Relaxed structures: HfTiSi2O8

One point defect at a time was put into HfTiSi2O8: O vacancy (next to 1 Hf, 1 Si and 1 Ti); Si-on-Ti antisite. The perfect cell has 48 atoms. Its lattice was held, and the atoms relaxed.

HfTiSi2O8 (Immm), relaxed in r2SCAN:
{"group": "Immm", "cell": {"a": 5.736, "b": 6.268, "c": 6.424}, "sites": [["Hf", "2b", 0, 0.5, 0.5], ["O", "4i", 0, 0, 0.3197], ["O", "4j", 0, 0.5, 0.1789], ["O", "8n", 0.2364, 0.216, 0], ["Si", "4f", 0.2468, 0.5, 0], ["Ti", "2a", 0, 0, 0]]}

HfTiSi2O8 (Immm), relaxed in PBEsol:
{"group": "Immm", "cell": {"a": 5.725, "b": 6.284, "c": 6.426}, "sites": [["Hf", "2b", 0, 0.5, 0.5], ["O", "4i", 0, 0, 0.3193], ["O", "4j", 0, 0.5, 0.1792], ["O", "8n", 0.236, 0.2153, 0], ["Si", "4f", 0.2474, 0.5, 0], ["Ti", "2a", 0, 0, 0]]}

A neutral O vacancy (next to 1 Hf, 1 Si and 1 Ti) in HfTiSi2O8 (Immm), 48-atom cell, spin-polarized, relaxed in r2SCAN:
47
Lattice="5.7364 0 6.2681 5.7364 0 -6.2681 -5.7364 6.4243 0" pbc="T T T"
O 1.512 3.165 -4.484
O 4.23 3.203 -4.485
Si 4.365 0 -3.179
O 5.854 1.128 -3.209
O 2.913 1.169 -3.156
O 0.118 5.297 -3.209
O 2.786 5.277 -3.175
Ti 2.861 3.129 -3.131
Si 7.198 0 -2.907
O 1.505 3.194 -1.766
O 4.237 3.204 -1.758
O 1.375 0 -1.445
O 4.381 0 -1.436
O 10.072 0 -1.407
O 7.124 0 -1.271
Hf 2.907 0 -0.142
O 0.044 2.021 0.037
O 2.84 2.045 0.03
O 5.721 2.066 0.01
O 8.615 2.068 -0.001
Si -1.455 3.217 0.016
Si 1.448 3.206 0.01
Si 4.282 3.207 0.016
Si 7.185 3.218 0.01
O -2.896 4.379 0.03
O -0.015 4.359 0.01
O 2.879 4.356 -0.001
O 5.78 4.403 0.037
Ti 5.711 0 0.072
Hf 8.598 0 0.077
O 4.265 0 1.372
O 7.119 0 1.422
O 10.156 0 1.364
O 4.23 3.221 1.783
O 1.512 3.259 1.784
Si 4.267 0 3.099
Si 7.099 0 3.123
O 2.786 1.147 3.093
O 5.696 1.155 3.11
Hf -0.001 3.226 3.139
Hf 5.735 3.199 3.139
Ti 2.861 3.295 3.137
O -0.041 5.269 3.11
O 2.913 5.256 3.113
O 1.505 3.231 4.502
O 4.238 3.22 4.51
Ti 5.698 0 6.193

A neutral O vacancy (next to 1 Hf, 1 Si and 1 Ti) in HfTiSi2O8 (Immm), 48-atom cell, spin-polarized, relaxed in PBEsol (doubtful):
47
Lattice="5.7247 0 6.2845 5.7247 0 -6.2845 -5.7247 6.4258 0" pbc="T T T"
O 1.496 3.167 -4.5
O 4.231 3.205 -4.499
Si 4.348 0 -3.177
O 5.833 1.131 -3.193
O 2.895 1.163 -3.201
O 0.108 5.295 -3.193
O 2.785 5.28 -3.212
Ti 2.855 3.133 -3.149
Hf -0.001 3.199 -3.126
Hf 5.724 3.227 -3.126
Si 7.181 0 -2.914
O 1.513 3.197 -1.771
O 4.216 3.202 -1.765
O 1.396 0 -1.438
O 4.321 0 -1.421
O 10.044 0 -1.407
O 7.116 0 -1.259
Hf 2.873 0 -0.046
Ti 5.685 0 0.044
O 0.038 2.021 0.024
O 2.837 2.046 0.042
O 5.71 2.053 -0.005
O 8.598 2.059 0.003
Si -1.45 3.216 0.015
Si 1.444 3.211 0.008
Si 4.275 3.21 0.015
Si 7.169 3.215 0.008
O -2.887 4.38 0.042
O -0.015 4.373 -0.005
O 2.873 4.367 0.003
O 5.763 4.405 0.024
Hf 8.592 0 0.118
O 4.327 0 1.369
O 7.053 0 1.396
O 10.178 0 1.359
O 4.231 3.221 1.786
O 1.496 3.259 1.784
Si 4.276 0 3.115
Si 7.106 0 3.133
O 2.785 1.146 3.072
O 5.692 1.156 3.134
Ti 2.855 3.293 3.135
O -0.033 5.27 3.134
O 2.895 5.263 3.083
O 1.513 3.228 4.513
O 4.216 3.224 4.519
Ti 5.688 0 6.179

A neutral Si-on-Ti antisite in HfTiSi2O8 (Immm), 48-atom cell, relaxed in r2SCAN:
{"group": "Fmmm", "cell": {"a": 11.473, "b": 12.536, "c": 12.849}, "sites": [["Hf", "8c", 0, 0.25, 0.25], ["Hf", "8g", 0.2488, 0, 0], ["O", "8i", 0, 0, 0.1511], ["O", "8i", 0, 0, 0.3346], ["O", "16j", 0.25, 0.25, 0.0893], ["O", "16m", 0, 0.2492, 0.0894], ["O", "16n", 0.2484, 0, 0.3393], ["O", "16o", 0.111, 0.1012, 0], ["O", "16o", 0.1178, 0.1083, 0.5], ["O", "32p", 0.1319, 0.1422, 0.2479], ["Si", "4a", 0, 0, 0], ["Si", "16n", 0.1266, 0, 0.2465], ["Si", "16o", 0.122, 0.2474, 0], ["Ti", "4b", 0, 0, 0.5], ["Ti", "8f", 0.25, 0.25, 0.25]]}

A neutral Si-on-Ti antisite in HfTiSi2O8 (Immm), 48-atom cell, relaxed in PBEsol:
{"group": "Fmmm", "cell": {"a": 11.449, "b": 12.569, "c": 12.852}, "sites": [["Hf", "8c", 0, 0.25, 0.25], ["Hf", "8g", 0.2492, 0, 0], ["O", "8i", 0, 0, 0.1512], ["O", "8i", 0, 0, 0.3349], ["O", "16j", 0.25, 0.25, 0.0895], ["O", "16m", 0, 0.2491, 0.0896], ["O", "16n", 0.2482, 0, 0.3395], ["O", "16o", 0.1113, 0.101, 0], ["O", "16o", 0.1175, 0.108, 0.5], ["O", "32p", 0.1321, 0.1426, 0.2479], ["Si", "4a", 0, 0, 0], ["Si", "16n", 0.1264, 0, 0.2465], ["Si", "16o", 0.1224, 0.2473, 0], ["Ti", "4b", 0, 0, 0.5], ["Ti", "8f", 0.25, 0.25, 0.25]]}
